Relaxed structures: TaWMo2

Films of TaWMo2 with (110) faces were cut to different thicknesses. Each has the bulk's composition, and bare surfaces. The in-plane lattice was held at the bulk's, and all atoms relaxed.

The (110) surface of TaWMo2 (Fm-3m), 4.5 Å film, relaxed in PBE (GPAW):
8
Lattice="4.522 0 0 0 6.3951 0 0 0 15.2628" pbc="T T F"
Ta 2.261 0 6.481
Mo 0 1.679 6.572
Mo 0 4.716 6.572
W 2.261 3.198 6.736
W 0 0 8.527
Mo 2.261 1.518 8.691
Mo 2.261 4.877 8.691
Ta 0 3.198 8.782

The (110) surface of TaWMo2 (Fm-3m), 6.8 Å film, relaxed in PBE (GPAW):
12
Lattice="4.522 0 0 0 6.3951 0 0 0 17.5255" pbc="T T F"
Ta 2.261 0 6.515
Mo 0 1.623 6.549
Mo 0 4.772 6.549
W 2.261 3.198 6.643
W 0 0 8.763
Mo 2.261 1.577 8.763
Ta 0 3.198 8.763
Mo 2.261 4.818 8.763
W 2.261 3.198 10.883
Ta 2.261 0 11.01
Mo 0 1.623 10.977
Mo 0 4.772 10.977

The (110) surface of TaWMo2 (Fm-3m), 9.1 Å film, relaxed in PBE (GPAW):
16
Lattice="4.522 0 0 0 6.3951 0 0 0 19.7883" pbc="T T F"
Ta 2.261 0 6.54
Mo 0 1.62 6.551
Mo 0 4.775 6.551
W 2.261 3.198 6.667
W 0 0 8.724
Mo 2.261 1.591 8.768
Ta 0 3.198 8.776
Mo 2.261 4.804 8.768
Ta 2.261 0 11.013
Mo 0 1.607 11.021
Mo 0 4.789 11.021
W 2.261 3.198 11.064
W 0 0 13.121
Mo 2.261 1.577 13.238
Ta 0 3.198 13.248
Mo 2.261 4.818 13.238
